Crystal record: MoCr4 (I4/m)

The starting structure is a calculated one from the Alexandria database (agm003193493).

How was it computed?
Structure relaxed by r2SCAN in our DFT code. Also run on that structure: the hybrid HSE06 (our DFT code). Relaxed separately: PBEsol (our DFT code) and the machine-learned potential MACE-MPA-0.

Computing times, on virtual CPUs of a shared AMD EPYC server
Method | k-points | One run
r2SCAN (our DFT code) | 15×15×15 | 89 s on 2 CPUs
r2SCAN (VASP) | 15×15×15 | not given
PBEsol (our DFT code) | 15×15×15 | 72 s on 1 CPU
r2SCAN+rVV10 (VASP) | 15×15×15 | not given
HSE06 (our DFT code) | 14×14×14 | 62 s on 16 CPUs
MACE-MPA-0 | n/a | under 1 s on 1 CPU
One run is the wall time to compute the 5-atom cell from scratch, at fixed geometry with those k-points, plus any analysis of its bands, orbitals and charges, which differs between methods.

The properties listed below are for a state with no moment on Cr. HSE06 tends to make a metal's bands too wide and its moments too large, so a GGA is often nearer to measurement. The density of states is a broadened average over interpolated bands, and can be 20% or more from the value at the Fermi level itself.

What does the calculation predict?
Formation energy (eV/atom): r2SCAN gives 0.276, PBEsol gives 0.066, MACE-MPA-0 gives 0.070
Volume per atom (Å³): r2SCAN gives 12.27, PBEsol gives 12.06, MACE-MPA-0 gives 12.74
Bulk modulus (GPa): PBEsol gives 276, MACE-MPA-0 gives 249
Density of states at E_F (states/eV per atom): r2SCAN gives 0.65, HSE06 gives 0.45, PBEsol gives 0.73
Shear modulus (GPa): PBEsol gives 121, MACE-MPA-0 gives 106
Debye temperature from elasticity (K): PBEsol gives 551, MACE-MPA-0 gives 522

It has no band gap in r2SCAN, and the states at the Fermi level are mainly Cr d. It has none in HSE06 either.

What is known of its stability?
At 0 K, PBEsol finds no imaginary vibration at the zone centre. In r2SCAN it is unstable against its elements.

Where are the atoms?
data_MoCr4
_symmetry_space_group_name_H-M 'I4/m'
_symmetry_Int_Tables_number 87
_cell_length_a 6.495
_cell_length_b 6.495
_cell_length_c 2.908
_cell_angle_alpha 90
_cell_angle_beta 90
_cell_angle_gamma 90
loop_
_atom_site_label
_atom_site_fract_x
_atom_site_fract_y
_atom_site_fract_z
Cr1 0.1937 0.4009 0
Mo1 0 0 0